Computed properties of Mo2IrNi (Pmm2)

The starting structure is a calculated one from the Alexandria database (agm003192501).

Method
Structure relaxed by r2SCAN in our DFT code. Relaxed separately: the hybrid HSE06 (our DFT code).

Computing times, on virtual CPUs of a shared AMD EPYC server
Method | k-points | One run
r2SCAN (our DFT code) | 14×9×8 | 62 s on 1 CPU
r2SCAN+SOC (our DFT code) | 14×9×8 | 3.2 min on 1 CPU
OFR2 (VASP) | 14×9×8 | not given
HSE06 (our DFT code) | 11×7×7 | 55 s on 4 CPUs
HISS (our DFT code) | 11×7×7 | 52 s on 4 CPUs
One run is the wall time to compute the 4-atom cell from scratch, at fixed geometry with those k-points, plus any analysis of its bands, orbitals and charges, which differs between methods.

The properties listed below are for a state with no moment on Ni. The plasma energy is the unscreened one, from the bands' slopes on the Fermi surface, which was sampled on a fine grid of its own, and not on the k-mesh. It is not the plasmon's energy, which is shifted by transitions between bands. Among metals that have been measured, Drude fits to optical data mostly come within 10% of such values for simple and noble metals. They are up to about 40% lower for transition metals and their compounds, and lower still for strongly correlated ones. The mean over directions is a root mean square. Spin-orbit coupling can matter with Ir: in tests on metals with 5d elements, it lowered the plasma energy by 5% typically and 17% at most. The resistivity is only the part that phonons cause in a perfect, ordered crystal, by the Boltzmann equation with harmonic phonons and no thermal expansion. In tests, half of 74 compounds measured 1.1 to 2 times r2SCAN's value, or 1.2 to 2.1 times PBEsol's, in part from their defects. A quarter measured more, carbides often several times as much, and a few about a third less than was computed. Spin-orbit coupling is left out, and can matter with Ir: in tests with Ta, W, Re, Ir and Pt, leaving it out put the resistivity 4 to 36% low. The mean over directions is the inverse of the mean conductivity, and is near a polycrystal's value. HSE06 tends to make a metal's bands too wide and its moments too large, so a GGA is often nearer to measurement.

Properties
Property | r2SCAN | HSE06
Formation energy (eV/atom) | −0.152 | −0.107
Volume per atom (Å³) | 13.94 | 13.73
Resistivity from phonons at 300 K (mean over directions), in μΩ cm | 17.2 | n/a
Drude plasma energy (mean over directions), in eV | 5.47 | n/a

It has no band gap in r2SCAN, and the states at the Fermi level are mainly Mo d and Ni d. It has none in HSE06 or HISS either.

Stability
At 0 K, r2SCAN finds no imaginary vibration in a supercell of 180 atoms.

Structure
data_Mo2IrNi
_symmetry_space_group_name_H-M 'Pmm2'
_symmetry_Int_Tables_number 25
_cell_length_a 2.713
_cell_length_b 4.325
_cell_length_c 4.752
_cell_angle_alpha 90
_cell_angle_beta 90
_cell_angle_gamma 90
loop_
_atom_site_label
_atom_site_fract_x
_atom_site_fract_y
_atom_site_fract_z
Ni1 0.5 0 0.493
Mo1 0 0 0.9999
Mo2 0 0.5 0.3428
Ir1 0.5 0.5 0.8249